Relaxed structures: K5Cl3Br2

Films of K5Cl3Br2 with (100) faces were cut to different thicknesses. Each has the bulk's composition, and bare surfaces. Indices refer to the conventional cell of the ordered crystal (C2/m). On the cubic axes of the simpler crystal in which Cl and Br aren't told apart, (100) is of the type {211}. The in-plane lattice was held at the bulk's, and all atoms relaxed.

K5Cl3Br2 (C2/m), relaxed in r2SCAN (VASP):
{"group": "C2/m", "cell": {"a": 15.037, "b": 4.539, "c": 11.121, "beta": 119.51}, "sites": [["Br", "4i", 0.1019, 0.5, 0.3972], ["Cl", "2a", 0, 0, 0], ["Cl", "4i", 0.1973, 0, 0.8036], ["K", "2c", 0, 0, 0.5], ["K", "4i", 0.1021, 0.5, 0.9063], ["K", "4i", 0.2025, 0, 0.2886]]}

K5Cl3Br2 (C2/m), relaxed in PBE (GPAW):
{"group": "C2/m", "cell": {"a": 15.201, "b": 4.587, "c": 11.25, "beta": 119.52}, "sites": [["Br", "4i", 0.1016, 0.5, 0.3974], ["Cl", "2a", 0, 0, 0], ["Cl", "4i", 0.1982, 0, 0.8039], ["K", "2c", 0, 0, 0.5], ["K", "4i", 0.1021, 0.5, 0.9059], ["K", "4i", 0.2021, 0, 0.2887]]}

The (100) surface of K5Cl3Br2 (C2/m), 6.6 Å film, relaxed in r2SCAN (VASP):
10
Lattice="11.1234 0 0 0 4.5382 0 0 0 18.3669" pbc="T T F"
K 5.476 2.269 6.713
Cl 0.221 2.269 6.913
Br 7.326 0 7.527
K 1.642 0 8.012
Cl 3.703 2.269 9.183
K 9.265 2.269 9.183
K 5.765 0 10.355
Br 0.081 0 10.84
Cl 7.186 2.269 11.454
K 1.93 2.269 11.654

The (100) surface of K5Cl3Br2 (C2/m), 6.6 Å film, relaxed in PBE (GPAW):
10
Lattice="11.2502 0 0 0 4.5867 0 0 0 18.3669" pbc="T T F"
K 5.543 2.293 6.726
Cl 0.219 2.293 6.917
Br 7.398 0 7.473
K 1.628 0 8.001
Cl 3.746 2.293 9.183
K 9.371 2.293 9.183
K 5.863 0 10.366
Br 0.093 0 10.894
Cl 7.272 2.293 11.45
K 1.948 2.293 11.641

The (100) surface of K5Cl3Br2 (C2/m), 13.3 Å film, relaxed in r2SCAN (VASP):
20
Lattice="11.1234 0 0 0 4.5382 0 0 0 25.0079" pbc="T T F"
Cl 2.458 2.269 5.951
K 5.299 2.269 6.623
K 2.086 0 7.831
Br 7.241 0 7.792
K 9.078 2.269 9.175
Cl 3.826 2.269 9.449
Br 11.089 0 10.393
K 5.555 0 10.644
Cl 7.445 2.269 11.819
K 1.914 2.269 11.859
K 9.196 0 13.149
Cl 3.665 0 13.189
K 5.555 2.269 14.363
Br 0.021 2.269 14.615
Cl 7.284 0 15.559
K 2.032 0 15.833
Br 3.869 2.269 17.216
K 9.024 2.269 17.177
K 5.811 0 18.385
Cl 8.653 0 19.057

The (100) surface of K5Cl3Br2 (C2/m), 13.3 Å film, relaxed in PBE (GPAW):
20
Lattice="11.2502 0 0 0 4.5867 0 0 0 25.0079" pbc="T T F"
Cl 2.516 2.293 5.88
K 5.361 2.293 6.579
K 2.087 0 7.735
Br 7.334 0 7.708
K 9.154 2.293 9.149
Cl 3.869 2.293 9.421
Br 11.203 0 10.34
K 5.609 0 10.612
K 1.936 2.293 11.838
Cl 7.528 2.293 11.817
Cl 3.709 0 13.191
K 9.301 0 13.17
K 5.627 2.293 14.396
Br 0.034 2.293 14.668
Cl 7.367 0 15.587
K 2.083 0 15.859
Br 3.903 2.293 17.3
K 9.15 2.293 17.273
K 5.876 0 18.429
Cl 8.721 0 19.128

The (100) surface of K5Cl3Br2 (C2/m), 19.9 Å film, relaxed in r2SCAN (VASP):
30
Lattice="11.1234 0 0 0 4.5382 0 0 0 31.6488" pbc="T T F"
Cl 2.451 2.269 5.958
K 5.289 2.269 6.644
K 2.055 0 7.834
Br 7.225 0 7.84
K 9.049 2.269 9.24
Cl 3.809 2.269 9.451
Br 11.077 0 10.415
K 5.512 0 10.674
K 1.942 2.269 11.878
Cl 7.378 2.269 11.892
K 9.14 0 13.159
Cl 3.714 0 13.261
K 5.585 2.269 14.494
Br 11.075 2.269 14.463
K 1.845 0 15.824
Cl 7.407 0 15.824
Br 3.739 2.269 17.185
K 9.229 2.269 17.155
Cl 11.1 0 18.388
K 5.673 0 18.489
K 1.748 2.269 19.771
Cl 7.436 2.269 19.757
K 9.301 0 20.975
Br 3.737 0 21.233
Cl 11.005 2.269 22.198
K 5.764 2.269 22.409
K 1.635 0 23.815
Br 7.589 0 23.808
K 9.524 2.269 25.005
Cl 1.239 2.269 25.691

The (100) surface of K5Cl3Br2 (C2/m), 19.9 Å film, relaxed in PBE (GPAW):
30
Lattice="11.2502 0 0 0 4.5867 0 0 0 31.6488" pbc="T T F"
Cl 2.514 2.293 5.843
K 5.353 2.293 6.563
K 2.057 0 7.691
Br 7.315 0 7.721
K 9.125 2.293 9.17
Cl 3.852 2.293 9.386
Br 11.188 0 10.306
K 5.561 0 10.607
K 1.957 2.293 11.812
Cl 7.458 2.293 11.852
K 9.243 0 13.126
Cl 3.75 0 13.227
Br 11.205 2.293 14.438
K 5.64 2.293 14.481
K 1.866 0 15.824
Cl 7.491 0 15.824
Br 3.778 2.293 17.211
K 9.342 2.293 17.168
Cl 11.233 0 18.421
K 5.739 0 18.523
K 1.775 2.293 19.837
Cl 7.524 2.293 19.797
K 9.421 0 21.042
Br 3.794 0 21.343
Cl 11.131 2.293 22.263
K 5.857 2.293 22.479
Br 7.667 0 23.928
K 1.675 0 23.958
K 9.63 2.293 25.086
Cl 1.218 2.293 25.806
